Relaxed structures from a DFT study of Si on Ce's site in CeO2 (Fm-3m)

They can include metastable forms and reference structures, such as a clean host or a free molecule. Learned potentials proposed many of the starting structures, and made any amorphous part.

A periodic cell (Ce19O40Si), relaxed in r2SCAN:
60
Lattice="-2.7188 5.4377 8.1565 8.1565 5.4377 2.7188 -8.1565 5.4377 -2.7188" pbc="T T T"
O -7.165 6.399 -1.743
O -4.201 6.821 -1.34
Ce -2.744 8.151 -0.052
Si 0 0 0.001
Ce -2.695 2.707 0.049
Ce -5.445 5.38 -0.014
O -0.975 9.914 0.992
O -6.785 6.834 1.231
O -4.083 4.046 1.318
O -1.354 6.988 1.318
O 1.318 3.889 1.356
O 3.983 4.113 1.384
O -1.352 4.241 1.388
O 1.389 6.635 1.356
O -4.091 6.771 1.41
O -3.948 9.48 1.373
O 1.629 9.225 1.606
Ce -0.055 2.728 2.747
Ce 2.722 5.404 2.733
Ce -2.731 5.472 2.719
Ce -5.437 8.157 2.719
Ce 0.047 8.169 2.695
Ce -2.705 10.935 2.712
O -1.382 6.764 3.982
O -1.379 9.494 3.953
O 1.412 4.107 4.092
O 3.997 6.747 4.063
O 1.32 6.832 4.085
O -6.924 9.48 4.066
O -4.127 9.543 4.066
O -4.036 12.27 4.074
O -1.339 4.056 4.202
O -4.089 6.834 4.207
O 1.341 9.569 4.162
O -1.337 12.201 4.176
O 6.551 7.087 4.349
O -9.899 9.914 4.448
Ce -0.013 5.496 5.445
Ce -2.663 8.165 5.414
Ce 2.721 8.159 5.439
Ce -5.436 10.842 5.424
Ce 0.014 10.911 5.44
Ce -2.763 13.608 5.462
O -1.111 7.086 6.528
O 4.097 9.571 6.716
O 1.375 12.209 6.748
O 1.443 6.746 6.814
O -4.036 9.327 6.804
O 1.366 9.483 6.839
O -6.698 9.55 6.774
O -1.363 9.678 6.77
O -4.105 12.075 6.803
O -1.364 12.427 6.838
O -3.708 6.4 7.181
Ce -0.023 8.146 8.111
Ce 2.727 10.818 8.172
Ce -2.716 10.877 8.156
Ce 0.025 13.585 8.21
O 3.809 9.225 9.27
O 1.484 12.259 9.497

A periodic cell (Ce19O40Si, charge +2), relaxed in r2SCAN:
60
Lattice="-2.7188 5.4377 8.1565 8.1565 5.4377 2.7188 -8.1565 5.4377 -2.7188" pbc="T T T"
O -4.224 6.83 -1.318
Ce 0.021 5.442 0.011
Ce -2.737 8.137 0.009
Ce -2.671 2.697 0.058
Ce -5.342 5.331 0.069
O -1.006 9.905 0.974
O -6.784 6.82 1.117
O 1.372 3.909 1.369
O -4.037 4.039 1.383
O 4.08 4.117 1.387
O -1.333 4.268 1.401
O 1.375 6.682 1.37
O -4.061 6.756 1.427
O -1.357 6.993 1.433
O -3.96 9.477 1.384
O 1.613 9.337 1.578
Ce 2.739 5.436 2.743
Ce -5.426 8.17 2.715
Ce 0.09 8.197 2.728
Ce -2.667 10.949 2.694
Ce -0.078 2.811 2.791
Ce -2.703 5.49 2.781
O -1.37 9.529 3.939
O 1.394 4.118 4.129
O 1.365 6.813 4.089
O 4.059 6.752 4.061
O -6.918 9.525 4.101
O -4.121 9.544 4.098
O -4.065 12.251 4.082
O -1.334 4.094 4.173
O -1.339 6.824 4.241
O -4.075 6.86 4.155
O 1.376 9.543 4.184
O -1.345 12.242 4.175
O 6.667 7.074 4.302
O -9.912 9.709 4.263
Ce -2.721 8.21 5.423
Ce -5.447 10.861 5.444
Ce 0.013 10.913 5.418
Ce 0.016 5.453 5.479
Ce 2.742 8.152 5.457
Ce -2.751 13.571 5.453
O -1.32 9.563 6.739
O 1.37 12.255 6.705
O 1.361 6.813 6.809
O -4.014 9.381 6.822
O -6.668 9.542 6.812
O 1.382 9.536 6.843
O 4.097 9.557 6.797
O -4.135 12.153 6.835
O -1.368 12.32 6.843
O -3.905 6.4 6.977
O -1.358 6.839 7.032
Ce 2.708 10.884 8.139
Ce 0.089 8.257 8.155
Ce -0.001 13.598 8.222
O -1.828 6.344 8.34
O 4.011 9.433 9.481
O 1.42 12.274 9.488
Si 5.079 10.524 10.434

A periodic cell (Ce19O40Si, charge +4), relaxed in r2SCAN:
60
Lattice="-2.7188 5.4377 8.1565 8.1565 5.4377 2.7188 -8.1565 5.4377 -2.7188" pbc="T T T"
O -4.088 4.082 -1.341
O -4.294 6.823 -1.342
Ce -2.691 2.758 -0.074
Ce 0.01 5.452 0.025
Ce -2.739 8.135 0.034
Ce -5.363 5.368 0.075
Si 0.039 9.891 0.05
O 0.347 0.821 0.384
O -0.803 1.48 1.003
O -6.785 6.816 1.159
O 1.23 9.473 1.245
O -1.17 9.595 1.243
O 1.428 3.965 1.393
O -4.073 4.075 1.383
O -1.352 4.104 1.441
O 1.359 6.732 1.367
O -4.061 6.757 1.354
O 4.024 6.81 1.361
O -4.016 9.488 1.383
O -1.354 6.835 1.462
Ce 2.788 5.462 2.736
Ce -5.413 8.153 2.709
Ce -2.717 10.836 2.745
Ce 0.004 2.875 2.833
Ce -2.704 5.456 2.767
Ce 0.028 8.104 2.804
O -4.028 6.821 4.007
O -1.379 9.525 4.025
O -1.386 12.264 3.955
O 1.391 4.126 4.125
O 1.473 6.795 4.093
O 4.306 6.792 4.088
O -6.832 9.529 4.093
O -4.107 9.541 4.096
O 1.376 9.506 4.059
O -4.122 12.222 4.096
O -1.313 4.094 4.191
O -1.291 6.817 4.329
O -9.63 9.631 4.284
Ce -2.798 8.229 5.448
Ce 2.766 8.161 5.45
Ce -5.483 10.912 5.446
Ce 0.006 10.893 5.387
Ce -2.738 13.577 5.427
Ce 0.052 5.422 5.488
O -4.272 7.021 6.584
O 1.376 12.259 6.73
O 1.26 6.849 6.801
O -4.062 9.635 6.835
O -1.294 9.559 6.756
O 1.421 9.58 6.769
O -4.164 12.297 6.825
O -1.372 12.277 6.752
O 4.12 9.511 6.868
O -1.761 6.988 7.452
Ce 0.144 8.354 8.136
Ce 0.036 13.55 8.148
Ce 2.783 10.954 8.157
O 1.492 9.556 9.512
O 4.296 9.594 9.725

A periodic cell (Ce19O40Si, charge +1, atomic moments summing to 0.9 μB), relaxed in r2SCAN:
60
Lattice="-2.7188 5.4377 8.1565 8.1565 5.4377 2.7188 -8.1565 5.4377 -2.7188" pbc="T T T"
Si -7.986 5.342 -2.634
O -7.055 6.334 -1.642
O -4.186 6.835 -1.347
Ce -2.738 8.158 -0.062
Ce -5.451 5.395 -0.007
Ce -2.726 2.773 0.071
O -0.919 9.89 1
O -6.802 6.846 1.244
O 1.302 3.87 1.338
O -4.092 4.073 1.326
O 1.406 6.616 1.335
O -1.354 6.984 1.323
O 3.968 4.112 1.364
O -1.369 4.255 1.397
O -4.092 6.791 1.412
O -3.943 9.505 1.352
O 1.665 9.187 1.639
Ce -0.07 2.735 2.748
Ce 2.727 5.413 2.726
Ce -2.735 5.496 2.729
Ce -5.447 8.165 2.709
Ce 0.053 8.166 2.689
Ce -2.716 10.967 2.687
O -1.395 9.523 3.923
O -1.359 6.801 4.013
O -4.135 9.573 4.048
O 1.401 4.111 4.082
O 1.322 6.821 4.077
O 3.993 6.78 4.059
O -6.909 9.486 4.056
O -1.375 12.228 4.149
O -4.1 12.283 4.074
O -1.356 4.076 4.217
O -4.097 6.848 4.209
O 1.325 9.569 4.171
O 6.576 7.083 4.292
O -9.783 9.8 4.51
Ce -2.685 8.239 5.348
Ce -0.021 5.468 5.434
Ce 2.695 8.165 5.426
Ce -5.461 10.859 5.424
Ce -0.003 10.924 5.422
Ce -2.786 13.602 5.464
O -1.354 6.973 6.636
O -1.35 9.638 6.737
O 4.082 9.574 6.705
O 1.362 12.203 6.739
O 1.32 6.769 6.797
O -4.046 9.334 6.798
O 1.351 9.478 6.832
O -6.704 9.571 6.774
O -4.109 12.088 6.797
O -1.373 12.39 6.819
O -3.47 6.355 7.217
Ce -0.041 8.148 8.138
Ce 2.689 10.792 8.114
Ce -2.72 10.873 8.146
Ce 0.031 13.576 8.202
O 3.822 9.269 9.274
O 1.559 12.258 9.498

A periodic cell (Ce19O40Si, charge +3, atomic moments summing to 0.9 μB), relaxed in r2SCAN:
60
Lattice="-2.7188 5.4377 8.1565 8.1565 5.4377 2.7188 -8.1565 5.4377 -2.7188" pbc="T T T"
O -4.219 6.849 -1.315
Ce -2.743 8.11 0.032
Ce -2.657 2.701 0.053
Ce -5.336 5.338 0.08
O -1.077 9.818 0.948
O -6.786 6.824 1.134
O 1.379 3.933 1.363
O -4.03 4.033 1.379
O -1.33 4.25 1.396
O 4.093 4.163 1.4
O 1.385 6.711 1.361
O -4.057 6.753 1.431
O -3.972 9.478 1.385
O -1.353 6.963 1.458
O 1.595 9.384 1.561
Ce 2.751 5.457 2.743
Ce -5.426 8.182 2.709
Ce 0.093 8.201 2.714
Ce -2.665 10.944 2.679
Ce -0.07 2.815 2.796
Ce -2.701 5.482 2.78
O -1.37 9.532 3.915
O 1.397 4.135 4.124
O 1.385 6.816 4.072
O 4.093 6.762 4.063
O -6.922 9.544 4.099
O -4.115 9.56 4.099
O -4.087 12.261 4.079
O -1.325 4.098 4.174
O -4.068 6.876 4.153
O 1.376 9.536 4.174
O -1.361 12.242 4.151
O -1.332 6.825 4.293
O 6.73 7.044 4.267
O -9.952 9.713 4.274
Ce 0.048 5.45 5.442
Ce 2.748 8.162 5.448
Ce -2.724 8.256 5.377
Ce -5.455 10.869 5.446
Ce 0.014 10.924 5.403
Ce -2.749 13.55 5.435
O -1.299 9.528 6.718
O 1.37 12.273 6.7
O 1.317 6.84 6.796
O -4.008 9.368 6.817
O -6.671 9.556 6.813
O 1.415 9.578 6.831
O 4.115 9.567 6.78
O -4.131 12.126 6.844
O -1.362 12.304 6.825
O -3.892 6.339 6.983
O -1.386 6.825 7.3
Ce 2.718 10.917 8.125
Ce 0.167 8.341 8.182
Ce -2.695 10.878 8.162
Ce -0.002 13.607 8.219
O -1.879 6.289 8.434
O 3.959 9.362 9.427
O 1.432 12.301 9.481
Si 4.967 10.394 10.385

A periodic cell (Ce19O40Si, charge +4), relaxed in r2SCAN:
60
Lattice="-2.7188 5.4377 8.1565 8.1565 5.4377 2.7188 -8.1565 5.4377 -2.7188" pbc="T T T"
O -4.119 6.719 -1.355
O -4.227 4.023 -1.287
Ce -2.681 2.706 0.044
Ce -2.78 8.129 0.006
Ce -5.321 5.45 0.111
O -1.384 9.609 1.265
O 1.399 3.982 1.402
O -4.053 4.095 1.416
O -6.832 6.757 1.35
O -4.088 6.787 1.415
O -1.381 6.795 1.361
O 1.36 6.817 1.377
O 4.148 6.785 1.384
O -4.096 9.51 1.373
O -1.367 4.038 1.471
O 1.954 2.741 1.937
Ce -5.452 8.167 2.749
Si 7.35 5.338 2.8
Ce -2.726 5.428 2.799
Ce 2.78 5.44 2.785
Ce -0.06 8.069 2.766
Ce -2.73 10.831 2.802
Ce -0.13 2.734 2.9
O 1.381 9.494 3.77
O 7.133 6.569 4.04
O -1.337 6.76 4.041
O 1.332 4.13 4.149
O 1.411 6.806 4.092
O 4.2 6.789 4.104
O -6.802 9.464 4.12
O -4.074 9.5 4.117
O -1.349 9.458 4.085
O -4.063 12.217 4.119
O -1.419 12.219 4.109
O -4.068 6.794 4.187
O -1.385 4.053 4.292
O -9.517 9.706 4.423
Ce 2.784 8.13 5.424
Ce -5.459 10.832 5.448
Ce -0.012 10.89 5.399
Ce 0.048 5.492 5.485
Ce -2.675 8.126 5.5
Ce -2.787 13.588 5.515
O -9.985 10.37 5.648
O 1.385 9.514 6.631
O -1.156 7.015 6.664
O 1.467 6.777 6.793
O -1.379 9.651 6.814
O -4.118 12.213 6.826
O 1.355 12.209 6.813
O -1.381 12.332 6.804
O -4.12 9.444 6.854
O 4.076 9.485 6.878
O -3.971 6.549 7.061
Ce 0.13 8.196 7.968
Ce -2.772 10.915 8.129
Ce 2.755 10.866 8.171
Ce 0.085 13.492 8.155
O 1.452 9.521 9.433
O 4.16 9.586 9.728

A periodic cell (Ce19O40Si, charge +3, atomic moments summing to 0.9 μB), relaxed in r2SCAN:
60
Lattice="-2.7188 5.4377 8.1565 8.1565 5.4377 2.7188 -8.1565 5.4377 -2.7188" pbc="T T T"
O -7.106 6.522 -1.823
O -4.273 6.765 -1.351
O -4.082 4.076 -1.343
Ce -2.709 2.725 0.05
Ce -5.538 5.322 -0.035
Ce -2.941 7.944 0.008
O -0.841 10.085 0.276
O -6.851 6.783 1.186
O 1.383 3.939 1.311
O 1.387 6.639 1.345
O -1.401 6.945 1.342
O -4.07 4.025 1.427
O -1.348 4.191 1.351
O -4.165 6.697 1.398
O -3.956 9.448 1.355
O 1.423 9.276 1.501
Ce -0.055 2.693 2.657
Ce 2.751 5.384 2.701
Ce 0.067 8.06 2.749
Ce -5.483 8.158 2.703
Ce -2.809 10.982 2.745
Ce -2.732 5.44 2.754
O -1.401 9.51 3.82
O 1.412 4.067 4.048
O -1.374 6.759 4.037
O 3.985 6.756 4.05
O -1.351 4.033 4.103
O 1.345 6.775 4.067
O -4.118 6.864 4.117
O -6.905 9.495 4.063
O 1.331 9.498 4.131
O -4.163 9.582 4.062
O -4.069 12.295 4.07
O -9.742 9.994 4.2
O -1.398 12.235 4.16
O 6.577 6.959 4.25
Ce -2.723 8.244 5.341
Ce 0.032 5.444 5.385
Ce -5.491 10.86 5.426
Ce -0.011 10.91 5.38
Ce -2.699 13.598 5.434
Ce 2.708 8.163 5.452
O -1.259 6.974 6.65
O -1.384 9.652 6.682
O 1.337 12.235 6.743
O 1.392 6.803 6.79
O -4.097 9.465 6.773
O 1.355 9.557 6.788
O -4.174 12.245 6.763
O -1.402 12.426 6.826
O -3.665 6.621 6.921
O 4.081 9.564 6.988
O -4.093 14.942 7.343
Si -2.274 5.943 7.613
Ce 0.017 8.213 8.09
Ce -2.738 10.891 8.123
Ce 2.679 10.94 8.117
Ce -0.014 13.612 8.21
O 1.429 9.498 9.475
O 1.467 12.244 9.483

A periodic cell (Ce19O40Si, charge +3, atomic moments summing to 0.9 μB), relaxed in r2SCAN:
60
Lattice="-2.7188 5.4377 8.1565 8.1565 5.4377 2.7188 -8.1565 5.4377 -2.7188" pbc="T T T"
O -7.148 6.659 -1.636
O -4.159 6.862 -1.331
Ce -2.725 2.821 0.041
Ce -5.439 5.423 0.003
Ce 0.025 5.453 0.015
Ce -2.666 8.197 -0.025
Si -0.404 0.549 0.444
O -1.005 9.995 1.039
O -4.091 4.111 1.332
O 1.432 6.703 1.339
O -6.802 6.852 1.275
O 1.38 4.019 1.385
O 4.063 4.131 1.393
O -1.353 4.222 1.394
O -4.055 6.804 1.412
O -1.317 6.995 1.428
O -3.931 9.525 1.379
O 1.623 9.315 1.545
Ce 2.787 5.467 2.736
Ce -5.411 8.15 2.718
Ce 0.097 8.23 2.698
Ce -2.739 10.926 2.728
Ce -0.003 2.798 2.773
Ce -2.702 5.511 2.757
O -1.391 9.547 3.957
O -1.304 4.1 4.133
O 1.444 4.125 4.087
O 1.398 6.834 4.052
O 4.084 6.833 4.099
O -6.827 9.5 4.072
O -4.103 9.55 4.086
O -4.169 12.258 4.099
O -1.404 12.255 4.102
O -4.06 6.845 4.184
O 6.744 6.96 4.167
O -9.588 9.586 4.183
O 1.338 9.578 4.158
O -1.33 6.835 4.292
Ce 0.112 5.429 5.361
Ce 2.705 8.201 5.436
Ce -2.753 8.26 5.373
Ce -5.479 10.877 5.448
Ce 0.006 10.915 5.435
Ce -2.807 13.542 5.403
O 4.125 9.554 6.707
O 1.157 6.822 6.8
O -1.328 9.392 6.769
O -4.056 9.466 6.79
O -6.71 9.574 6.79
O -4.096 12.143 6.842
O 1.389 12.211 6.77
O -1.346 12.268 6.799
O 1.397 9.527 6.859
O -1.749 5.405 7.242
O -3.732 6.664 7.182
Ce 0.058 8.246 8.227
Ce 2.777 10.832 8.165
Ce 0.094 13.527 8.236
O 3.938 9.316 9.295
O 1.51 12.281 9.519

A periodic cell (Ce19O40Si, charge +2), relaxed in r2SCAN:
60
Lattice="-2.7188 5.4377 8.1565 8.1565 5.4377 2.7188 -8.1565 5.4377 -2.7188" pbc="T T T"
O -4.052 4.016 -1.335
O -6.556 7.001 -1.178
Ce -2.645 2.691 0.03
Ce -5.367 5.492 0.004
Ce -2.71 8.079 -0.025
O -1.302 9.569 1.169
O 1.334 9.657 1.171
O 1.397 4.169 1.317
O -1.316 6.773 1.321
O -4.01 4.075 1.375
O -6.762 6.783 1.435
O -4.039 6.785 1.384
O 1.445 6.864 1.36
O -4.021 9.482 1.36
O -1.309 3.979 1.458
Ce 0.123 2.682 2.711
Si 7.387 5.294 2.702
Ce -2.672 5.396 2.744
Ce 2.787 5.405 2.708
Ce -5.406 8.143 2.732
Ce 0.013 8.142 2.68
Ce -2.696 10.833 2.717
O 6.997 6.513 3.902
O 1.401 9.501 3.927
O 1.434 4.082 4.045
O -1.306 6.775 3.97
O -1.333 9.47 4.01
O -1.335 12.21 3.993
O -4.027 6.759 4.137
O 1.415 6.803 4.05
O 4.179 6.785 4.071
O -6.929 9.489 4.072
O -4.091 9.479 4.088
O -4.019 12.193 4.058
O -1.331 4.076 4.352
O -9.96 10.277 5.349
Ce 0.111 5.546 5.382
Ce 2.767 8.152 5.39
Ce -5.409 10.824 5.431
Ce 0.045 10.877 5.4
Ce -2.744 13.497 5.362
Ce -2.636 8.113 5.451
O -1.133 6.985 6.589
O 1.391 9.501 6.71
O 1.487 6.769 6.78
O -4.042 9.393 6.835
O 4.103 9.463 6.81
O -1.345 9.652 6.758
O -6.689 12.169 6.776
O -4.025 12.173 6.759
O 1.419 12.198 6.827
O -1.299 12.45 6.764
O -3.871 6.502 6.957
Ce 0.04 8.141 8.127
Ce 2.759 10.822 8.125
Ce -2.666 10.879 8.152
Ce 0.142 13.517 8.2
O 1.42 9.466 9.486
O 1.483 12.197 9.511
O 4.171 9.553 9.624

A periodic cell (Ce19O40Si, charge +1, atomic moments summing to 0.9 μB), relaxed in r2SCAN:
60
Lattice="-2.7188 5.4377 8.1565 8.1565 5.4377 2.7188 -8.1565 5.4377 -2.7188" pbc="T T T"
O -6.703 6.879 -1.265
Ce -5.459 5.431 -0.012
Ce -2.768 8.076 -0.007
Ce -2.702 2.743 0.065
O -1.04 9.805 0.936
O 1.342 4.092 1.325
O 1.402 6.735 1.334
O -1.36 6.93 1.344
O -4.071 4.053 1.352
O 4.036 4.064 1.378
O -1.351 4.216 1.364
O -6.806 6.809 1.402
O -4.088 6.779 1.395
O -3.957 9.481 1.356
O 1.58 9.335 1.563
Ce 0.032 2.694 2.693
Ce -2.717 5.442 2.725
Ce 2.74 5.433 2.717
Ce -5.451 8.155 2.721
Ce 0.076 8.175 2.68
Ce -2.703 10.934 2.655
O -1.396 9.487 3.907
O -6.933 9.492 4.049
O -4.086 12.238 4.046
O 1.422 4.095 4.066
O -1.359 6.772 4.062
O 1.333 6.798 4.061
O 4.012 6.772 4.054
O -4.131 9.534 4.06
O -1.365 12.179 4.119
O -1.333 4.038 4.162
O -4.094 6.821 4.16
O 1.328 9.53 4.154
O 6.614 7.038 4.264
O -9.895 9.729 4.357
Ce 0.003 5.439 5.402
Ce -2.696 8.198 5.367
Ce 2.691 8.155 5.425
Ce -5.462 10.837 5.422
Ce 0.004 10.891 5.438
Ce -2.727 13.506 5.367
O -1.321 6.901 6.723
O -1.36 9.563 6.722
O 1.306 6.778 6.773
O -4.047 9.347 6.777
O -6.714 9.53 6.776
O 1.362 9.506 6.842
O 4.08 9.526 6.751
O -4.071 12.125 6.765
O -6.76 12.229 6.795
O 1.359 12.219 6.807
O -1.351 12.338 6.792
O -3.605 6.363 7.071
Ce 2.662 10.848 8.081
Ce -2.705 10.879 8.133
Ce -0.029 8.144 8.232
Ce 0.005 13.61 8.226
O 3.959 9.375 9.391
O 1.504 12.233 9.503
Si 4.977 10.305 10.353

A periodic cell (Ce19O40Si), relaxed in r2SCAN:
60
Lattice="-2.7188 5.4377 8.1565 8.1565 5.4377 2.7188 -8.1565 5.4377 -2.7188" pbc="T T T"
O -7.066 6.482 -1.777
O -4.171 6.827 -1.328
Ce -5.439 5.356 -0.009
Ce 0.015 5.421 0.016
Ce -2.698 8.158 0.045
Ce -2.681 2.687 0.077
O -6.784 6.81 1.218
O -4.067 4.043 1.335
O 1.42 6.655 1.344
O -1.323 6.778 1.341
O 1.359 3.907 1.379
O -1.345 4.125 1.386
O 4.031 4.13 1.388
O -4.071 6.762 1.437
O -1.45 9.432 1.448
O -4.127 9.481 1.365
O 1.565 9.272 1.569
Ce -0.077 2.688 2.728
Ce -2.708 5.447 2.734
Ce 2.722 5.412 2.734
Ce -5.452 8.141 2.719
Ce -0.011 8.182 2.686
Ce -2.705 10.868 2.7
O -1.372 6.802 4.039
O 1.349 4.084 4.087
O 1.336 6.806 4.079
O 4.013 6.761 4.066
O -6.889 9.493 4.065
O -4.11 9.53 4.072
O -1.356 9.527 4.119
O -4.068 12.264 4.094
O -1.341 4.067 4.173
O -4.081 6.835 4.204
O 1.358 9.556 4.168
O -1.343 12.22 4.172
O 6.603 6.96 4.292
O -9.775 9.964 4.353
Ce 0.062 5.453 5.375
Ce -2.697 8.23 5.379
Ce 2.731 8.152 5.437
Ce -5.44 10.869 5.442
Ce 0.015 10.915 5.451
Ce -2.776 13.595 5.471
O -1.222 6.965 6.673
O 4.107 9.558 6.745
O 1.404 6.775 6.804
O -4.041 9.356 6.795
O -6.716 9.549 6.789
O -1.321 9.632 6.818
O -4.084 12.084 6.809
O 1.373 12.215 6.764
O -1.357 12.43 6.843
O 1.404 9.502 6.853
O -3.642 6.48 7.09
Si -2.175 5.968 7.635
Ce 0.08 8.222 8.169
Ce 2.771 10.818 8.193
Ce 0.03 13.591 8.233
O 3.877 9.266 9.348
O 1.525 12.267 9.506

A periodic cell (Ce19O40Si, charge +2), relaxed in r2SCAN:
60
Lattice="-2.7188 5.4377 8.1565 8.1565 5.4377 2.7188 -8.1565 5.4377 -2.7188" pbc="T T T"
O -7.165 6.44 -1.794
O -4.251 6.793 -1.35
Ce -5.509 5.344 -0.031
Ce -2.861 8.039 -0.024
Ce -2.707 2.732 0.053
O -0.899 10.027 0.176
O -6.829 6.794 1.205
O 1.345 3.911 1.31
O 1.385 6.628 1.346
O -1.384 6.978 1.341
O -4.081 4.052 1.406
O -1.358 4.219 1.353
O -4.128 6.742 1.378
O -3.946 9.476 1.355
O 1.501 9.251 1.536
Ce -0.066 2.699 2.679
Ce 2.738 5.389 2.706
Ce -2.732 5.464 2.738
Ce 0.081 8.078 2.738
Ce -5.463 8.161 2.7
Ce -2.803 10.998 2.751
O -1.386 9.524 3.808
O -1.366 6.779 4.045
O -1.347 4.05 4.11
O 1.409 4.074 4.054
O 1.342 6.793 4.066
O 3.978 6.769 4.061
O -4.106 6.86 4.113
O -6.893 9.495 4.065
O 1.331 9.517 4.147
O -4.147 9.582 4.064
O -4.073 12.299 4.082
O -9.723 9.935 4.199
O -1.384 12.238 4.176
O 6.561 7.005 4.279
Ce 0.022 5.455 5.4
Ce -2.712 8.225 5.356
Ce -5.478 10.864 5.43
Ce 0 10.909 5.4
Ce 2.704 8.177 5.463
Ce -2.707 13.627 5.471
O -1.319 6.903 6.7
O -1.373 9.622 6.687
O 1.373 6.799 6.792
O -6.761 9.532 6.805
O -4.077 9.452 6.78
O 1.356 9.541 6.814
O -4.161 12.213 6.775
O 1.351 12.231 6.751
O -1.391 12.407 6.833
O -3.708 6.634 6.914
O 4.078 9.569 6.942
Si -2.387 5.819 7.667
Ce -0.014 8.18 8.091
Ce -2.738 10.889 8.126
Ce 2.704 10.916 8.161
Ce 0.002 13.604 8.206
O 1.357 9.508 9.489
O 1.466 12.253 9.495
O 4.041 9.503 9.767

A periodic cell (Ce19O40Si, charge +4), relaxed in r2SCAN:
60
Lattice="-2.7188 5.4377 8.1565 8.1565 5.4377 2.7188 -8.1565 5.4377 -2.7188" pbc="T T T"
O -4.273 6.742 -1.37
O -4.163 4.054 -1.344
O -1.306 9.554 -0.352
Ce -2.722 2.715 0.024
Ce -5.556 5.338 -0.042
Ce -2.977 7.887 0.012
O -0.693 10.209 0.594
O 1.123 1.173 0.884
O -6.865 6.78 1.18
O 1.414 3.982 1.298
O -1.339 4.123 1.346
O 1.388 6.687 1.343
O -1.412 6.896 1.346
O -3.964 9.435 1.348
O -4.065 4.011 1.413
O -4.193 6.673 1.399
O 1.272 9.352 1.412
Ce -0.032 2.699 2.634
Ce -2.732 5.409 2.748
Ce 2.755 5.391 2.687
Ce -5.485 8.167 2.699
Ce -2.82 10.951 2.744
Ce 0.039 8.038 2.758
O -1.413 9.494 3.84
O 1.409 4.061 4.028
O -1.386 6.746 4.027
O 4.005 6.759 4.04
O -1.34 4.021 4.088
O 1.351 6.766 4.057
O -4.124 6.86 4.105
O -6.918 9.496 4.06
O 1.338 9.483 4.081
O -4.174 9.578 4.063
O -1.405 12.235 4.113
O -4.068 12.282 4.063
O 6.636 6.836 4.175
O -9.773 10.006 4.19
Ce -2.736 8.241 5.339
Ce 0.028 5.439 5.369
Ce 2.708 8.154 5.441
Ce -5.496 10.864 5.412
Ce -0.028 10.893 5.366
Ce -2.697 13.591 5.409
O -1.233 7.002 6.62
O -1.407 9.662 6.687
O 1.325 12.235 6.72
O 1.402 6.801 6.783
O -4.136 9.478 6.772
O 1.349 9.565 6.763
O -4.167 12.299 6.758
O -1.401 12.41 6.795
O -3.658 6.593 6.92
O 4.078 9.561 6.997
Si -2.228 5.991 7.608
Ce 0.035 8.225 8.072
Ce -2.741 10.899 8.122
Ce 2.67 10.958 8.095
Ce -0.037 13.6 8.166
O 1.516 9.492 9.469
O 1.456 12.252 9.463

A periodic cell (Ce38O78Si), relaxed in r2SCAN:
117
Lattice="-8.1565 5.4377 8.1565 -8.1565 -8.1565 5.4377 8.1565 5.4377 8.1565" pbc="T T T"
O -1.464 -1.462 1.477
Ce -2.702 -0.02 2.708
O 1.36 1.363 3.916
O -4.065 -4.06 4.088
O -1.352 -1.353 4.147
O -4.083 -1.347 4.091
O -4.092 1.375 4.094
O -1.346 1.35 4.165
Ce -5.363 -5.354 5.417
Ce -5.438 0.029 5.442
Ce -0.002 0.002 5.447
Ce -2.733 2.705 5.446
Ce 2.714 2.717 5.41
Ce -2.699 -2.692 5.45
O -7.076 -7.067 6.368
O 1.362 1.37 6.739
O -6.761 -4.156 6.788
O -4.054 -4.05 6.801
O -6.788 -1.346 6.791
O -4.077 -1.343 6.804
O -4.084 1.358 6.827
O -1.371 1.368 6.832
O -6.794 1.514 6.797
O -4.193 4.08 6.772
O -1.421 4.088 6.788
O 1.304 4.081 6.787
O 3.984 4.101 6.794
O -1.356 -1.353 6.869
O -7.07 4.523 7.075
Ce -8.221 -5.464 8.138
Ce -0.015 2.749 8.137
Ce -5.437 -2.714 8.171
Ce -8.151 -0.005 8.159
Ce -2.733 0.002 8.176
Ce -5.463 2.739 8.228
Ce 2.711 5.438 8.156
O -9.515 -4.099 9.494
O -6.798 -4.085 9.51
O -4.067 -4.093 9.517
O -9.508 -1.38 9.512
O -6.789 -1.396 9.518
O -4.086 -1.373 9.518
O -9.497 1.315 9.509
O -6.79 1.271 9.504
O -4.076 1.375 9.543
O -1.353 1.391 9.511
O 1.358 1.382 9.479
O -4.016 4.103 9.494
O -1.348 4.098 9.506
O 1.346 4.092 9.515
O 4.037 4.088 9.508
O -1.36 -1.322 9.638
O -6.621 3.865 9.727
Ce 0.022 0.077 10.807
Ce -2.702 -2.781 10.906
Ce -8.149 -2.725 10.861
Ce -10.842 0.014 10.867
Ce -5.415 -0.001 10.884
Ce -8.172 2.735 10.868
Ce -2.715 2.715 10.889
Ce 2.73 2.759 10.867
Ce -5.461 5.372 10.861
Ce -0.008 5.445 10.874
O -9.467 -1.357 12.234
O -3.913 -1.354 12.234
O -12.168 -1.344 12.221
O -6.733 -1.349 12.231
O -1.352 1.263 12.209
O -9.521 1.361 12.235
O 1.371 1.429 12.216
O -1.36 4.05 12.234
O -4.085 4.064 12.214
O 1.36 4.115 12.235
O -4.081 6.779 12.229
O -1.373 6.81 12.242
O 1.342 6.806 12.236
O -6.79 1.36 12.253
O -4.075 1.358 12.258
O -6.801 4.102 12.314
O -0.921 -1.633 12.515
Ce -10.884 -2.707 13.586
Ce -8.158 0.014 13.596
Ce -5.438 2.712 13.598
Ce 0.013 2.727 13.582
Ce -2.722 5.442 13.596
Ce -0.067 8.174 13.619
Ce -2.706 -0.02 13.662
O -1.572 9.307 14.778
O -4.177 -1.366 14.944
O -12.348 -1.321 14.947
O -9.499 1.368 14.938
O -1.324 1.415 14.923
O -4.07 4.082 14.939
O -1.351 4.065 14.942
O -4.078 6.804 14.944
O -9.582 -1.351 14.954
O -6.858 -1.349 14.958
O -4.055 1.348 14.967
O -6.789 1.365 15
O -6.789 4.08 14.972
O -1.338 6.721 14.96
O -1.581 -1.18 15.171
Ce -10.886 -0.004 16.31
Ce -5.45 -0.009 16.324
Ce -8.145 2.731 16.33
Ce -2.697 2.72 16.296
Ce -5.423 5.456 16.288
Ce -2.702 8.175 16.337
O -9.499 1.383 17.614
O -6.785 4.098 17.634
O -4.064 1.376 17.661
O -4.061 4.086 17.652
O -4.075 6.8 17.685
O -6.772 1.366 17.784
Ce -5.364 2.744 18.962
O -6.642 4.239 20.251
Si -7.617 3.262 21.219
